Relaxed structures: ReO3

In strained ReO3, one Re atom in 6 was replaced by V, Nb or Ta. All runs used one cell of 24 atoms, in which the atoms and the lattice normal to the strained plane relaxed.

V substituting for Re in ReO3 (P6322), under +1.5% of biaxial strain in the (0001) plane, 1 in 6, relaxed in PBEsol:
{"group": "R32", "cell": {"a": 8.522, "c": 13.13}, "sites": [["O", "18f", 0.0719, 0.2044, 0.0842], ["O", "18f", 0.0826, 0.2064, 0.7475], ["O", "18f", 0.0838, 0.2086, 0.4179], ["Re", "6c", 0, 0, 0.3334], ["Re", "9e", 0, 0.3336, 0.5], ["V", "3a", 0, 0, 0]]}

Nb substituting for Re in ReO3 (P6322), under +1.5% of biaxial strain in the (0001) plane, 1 in 6, relaxed in PBEsol:
{"group": "R32", "cell": {"a": 8.522, "c": 13.382}, "sites": [["Nb", "3a", 0, 0, 0], ["O", "18f", 0.0758, 0.2061, 0.7489], ["O", "18f", 0.0822, 0.2149, 0.0862], ["O", "18f", 0.084, 0.2048, 0.4168], ["Re", "6c", 0, 0, 0.3285], ["Re", "9e", 0, 0.3226, 0.5]]}

Ta substituting for Re in ReO3 (P6322), under +1.5% of biaxial strain in the (0001) plane, 1 in 6, relaxed in PBEsol:
{"group": "R32", "cell": {"a": 8.522, "c": 13.375}, "sites": [["O", "18f", 0.0759, 0.2061, 0.7492], ["O", "18f", 0.0829, 0.215, 0.0859], ["O", "18f", 0.0837, 0.2049, 0.4168], ["Re", "6c", 0, 0, 0.3288], ["Re", "9e", 0, 0.3231, 0.5], ["Ta", "3a", 0, 0, 0]]}
